Relaxed structures: Y3Cu2In3

One point defect at a time was put into Y3Cu2In3: In-on-Cu antisite; In vacancy; Cu-on-In antisite. The perfect cell has 24 atoms. Its lattice was held, and the atoms relaxed.

Y3Cu2In3 (P31m), relaxed in r2SCAN:
{"group": "P31m", "cell": {"a": 7.464, "c": 3.798}, "sites": [["Cu", "2b", "1/3", "2/3", 0.4998], ["In", "3c", 0, 0.7579, 0.5001], ["Y", "3c", 0, 0.411, 0]]}

Y3Cu2In3 (P31m), relaxed in PBEsol:
{"group": "P31m", "cell": {"a": 7.404, "c": 3.728}, "sites": [["Cu", "2b", "1/3", "2/3", 0.5001], ["In", "3c", 0, 0.2411, 0.4999], ["Y", "3c", 0, 0.5886, 0]]}

Y3Cu2In3 (P31m), relaxed in r2SCAN+SOC:
{"group": "P31m", "cell": {"a": 7.461, "c": 3.798}, "sites": [["Cu", "2b", "1/3", "2/3", 0.4998], ["In", "3c", 0, 0.7579, 0.5001], ["Y", "3c", 0, 0.4108, 0]]}

A neutral In-on-Cu antisite in Y3Cu2In3 (P31m), 24-atom cell, relaxed in r2SCAN:
{"group": "R3", "cell": {"a": 12.928, "c": 11.393}, "sites": [["Cu", "3a", 0, 0, 0.4918], ["Cu", "3a", 0, 0, 0.8446], ["Cu", "9b", 0.0019, 0.6681, 0.1667], ["In", "3a", 0, 0, 0.1651], ["In", "9b", 0.157, 0.4096, 0.825], ["In", "9b", 0.1615, 0.4148, 0.5075], ["In", "9b", 0.1622, 0.4155, 0.1662], ["Y", "9b", 0.0576, 0.8654, 0.6678], ["Y", "9b", 0.0622, 0.8549, 0.9943], ["Y", "9b", 0.0654, 0.8593, 0.3385]]}

A neutral In-on-Cu antisite in Y3Cu2In3 (P31m), 24-atom cell, relaxed in PBEsol:
{"group": "R3", "cell": {"a": 12.825, "c": 11.184}, "sites": [["Cu", "3a", 0, 0, 0.4884], ["Cu", "3a", 0, 0, 0.8479], ["Cu", "9b", 0.0018, 0.6674, 0.1667], ["In", "3a", 0, 0, 0.1652], ["In", "9b", 0.1564, 0.4092, 0.8252], ["In", "9b", 0.1612, 0.4147, 0.5085], ["In", "9b", 0.162, 0.4159, 0.1651], ["Y", "9b", 0.0572, 0.8663, 0.668], ["Y", "9b", 0.062, 0.8543, 0.9948], ["Y", "9b", 0.0657, 0.8586, 0.338]]}

A neutral In-on-Cu antisite in Y3Cu2In3 (P31m), 24-atom cell, relaxed in r2SCAN+SOC:
{"group": "R3", "cell": {"a": 12.923, "c": 11.394}, "sites": [["Cu", "3a", 0, 0, 0.492], ["Cu", "3a", 0, 0, 0.8444], ["Cu", "9b", 0.0019, 0.6682, 0.1667], ["In", "3a", 0, 0, 0.1651], ["In", "9b", 0.1571, 0.4096, 0.8252], ["In", "9b", 0.1616, 0.4148, 0.5073], ["In", "9b", 0.1622, 0.4155, 0.1662], ["Y", "9b", 0.0577, 0.8654, 0.6678], ["Y", "9b", 0.0622, 0.855, 0.9943], ["Y", "9b", 0.0654, 0.8594, 0.3386]]}

A neutral In vacancy in Y3Cu2In3 (P31m), 24-atom cell, relaxed in r2SCAN:
23
Lattice="7.4642 0 3.7977 -3.7321 6.4642 3.7977 -3.7321 -6.4642 3.7977" pbc="T T T"
In -0.847 -1.55 1.881
In 1.766 -0.041 1.881
Y -2.206 3.82 3.704
Y -2.189 -3.836 3.785
Y -2.911 0.043 3.792
Y 4.416 -0.023 3.785
Y 1.418 2.542 3.792
Y 1.472 -2.549 3.859
Cu -3.678 -2.118 5.649
Cu 3.673 2.126 5.649
Cu -3.705 2.193 5.673
Cu -0.047 4.305 5.673
Cu -0.028 -4.314 5.758
Cu 3.75 -2.132 5.758
In -0.883 -1.575 5.891
In 1.806 -0.022 5.891
In -0.928 1.608 5.958
Y -3.184 -0.01 7.584
Y 1.601 2.753 7.584
Y 1.605 -2.78 7.666
In -0.928 -1.569 9.329
In 1.823 0.019 9.329
In -0.894 1.548 9.253

A neutral In vacancy in Y3Cu2In3 (P31m), 24-atom cell, relaxed in PBEsol:
23
Lattice="7.4044 0 3.7281 -3.7022 6.4124 3.7281 -3.7022 -6.4124 3.7281" pbc="T T T"
In -0.837 -1.527 1.846
In 1.741 -0.038 1.846
Y -2.173 3.763 3.646
Y -2.184 -3.8 3.716
Y 4.383 -0.009 3.716
Y -2.886 0.062 3.714
Y 1.389 2.53 3.714
Y 1.468 -2.543 3.784
Cu -3.65 -2.084 5.539
Cu 3.63 2.12 5.539
Cu -0.035 -4.278 5.643
Cu 3.723 -2.109 5.643
Cu -3.679 2.169 5.585
Cu -0.039 4.271 5.585
In -0.873 -1.559 5.767
In 1.787 -0.023 5.767
In -0.912 1.58 5.847
Y 1.6 -2.771 7.519
Y -3.155 -0.011 7.452
Y 1.587 2.727 7.452
In -0.881 1.527 9.089
In -0.909 -1.556 9.173
In 1.802 0.01 9.173

A neutral In vacancy in Y3Cu2In3 (P31m), 24-atom cell, relaxed in r2SCAN+SOC:
23
Lattice="7.4613 0 3.7979 -3.7307 6.4617 3.7979 -3.7307 -6.4617 3.7979" pbc="T T T"
In -0.847 -1.551 1.882
In 1.766 -0.042 1.882
Y -2.206 3.821 3.704
Y -2.189 -3.836 3.786
Y -2.907 0.044 3.792
Y 4.416 -0.022 3.786
Y 1.416 2.539 3.792
Y 1.471 -2.547 3.86
Cu -3.676 -2.117 5.649
Cu 3.672 2.125 5.649
Cu -3.704 2.192 5.674
Cu -0.047 4.304 5.674
Cu -0.029 -4.313 5.758
Cu 3.75 -2.131 5.758
In -0.883 -1.575 5.892
In 1.806 -0.022 5.892
In -0.929 1.608 5.957
Y -3.183 -0.009 7.584
Y 1.6 2.752 7.584
Y 1.605 -2.779 7.666
In -0.928 -1.569 9.327
In 1.823 0.019 9.327
In -0.893 1.547 9.254

A neutral Cu-on-In antisite in Y3Cu2In3 (P31m), 24-atom cell, relaxed in r2SCAN:
24
Lattice="7.4642 0 3.7977 -3.7321 6.4642 3.7977 -3.7321 -6.4642 3.7977" pbc="T T T"
In -0.863 -1.492 1.867
In 1.724 0.002 1.867
Cu -0.983 1.702 1.89
Y -2.179 3.774 3.723
Y -2.236 -3.837 3.786
Y 1.468 -2.543 3.841
Y -2.892 0.037 3.807
Y 4.441 0.018 3.786
Y 1.414 2.523 3.807
Cu -0.032 -4.313 5.704
Cu -3.718 -2.225 5.687
Cu 3.751 -2.128 5.704
Cu 3.786 2.107 5.687
Cu -3.717 2.186 5.704
Cu -0.035 4.311 5.704
In -0.903 -1.597 5.893
In 1.835 -0.016 5.893
In -0.914 1.583 5.938
Y 1.614 -2.796 7.639
Y -3.191 -0.018 7.587
Y 1.611 2.754 7.587
In -0.905 -1.578 9.321
In 1.819 -0.005 9.321
In -0.896 1.551 9.278

A neutral Cu-on-In antisite in Y3Cu2In3 (P31m), 24-atom cell, relaxed in PBEsol:
24
Lattice="7.4044 0 3.7281 -3.7022 6.4124 3.7281 -3.7022 -6.4124 3.7281" pbc="T T T"
In -0.856 -1.471 1.832
In 1.702 0.006 1.832
Cu -0.966 1.672 1.854
Y -2.226 -3.796 3.719
Y -2.877 0.049 3.731
Y 4.401 0.03 3.719
Y 1.396 2.516 3.731
Y -2.149 3.722 3.665
Y 1.465 -2.538 3.762
Cu -0.034 -4.277 5.591
Cu -3.691 -2.19 5.578
Cu 3.721 -2.109 5.591
Cu 3.742 2.102 5.578
Cu -3.69 2.162 5.612
Cu -0.027 4.277 5.612
In -0.892 -1.578 5.762
In 1.812 -0.016 5.762
In -0.898 1.556 5.822
Y 1.602 -2.775 7.494
Y -3.158 -0.023 7.454
Y 1.599 2.723 7.454
In -0.884 1.531 9.118
In -0.89 -1.563 9.173
In 1.798 -0.011 9.173

A neutral Cu-on-In antisite in Y3Cu2In3 (P31m), 24-atom cell, relaxed in r2SCAN+SOC:
24
Lattice="7.4613 0 3.7979 -3.7307 6.4617 3.7979 -3.7307 -6.4617 3.7979" pbc="T T T"
In -0.863 -1.493 1.868
In 1.724 0.001 1.868
Cu -0.982 1.701 1.89
Y -2.179 3.773 3.723
Y -2.237 -3.837 3.787
Y 1.468 -2.542 3.841
Y -2.89 0.038 3.807
Y 4.441 0.019 3.787
Y 1.412 2.521 3.807
Cu -0.033 -4.311 5.704
Cu -3.716 -2.223 5.687
Cu 3.75 -2.127 5.704
Cu 3.783 2.106 5.687
Cu -3.716 2.185 5.704
Cu -0.035 4.31 5.704
In -0.903 -1.596 5.893
In 1.834 -0.016 5.893
In -0.914 1.583 5.936
Y 1.613 -2.794 7.639
Y -3.188 -0.018 7.587
Y 1.61 2.752 7.587
In -0.905 -1.578 9.322
In 1.819 -0.005 9.322
In -0.895 1.55 9.281
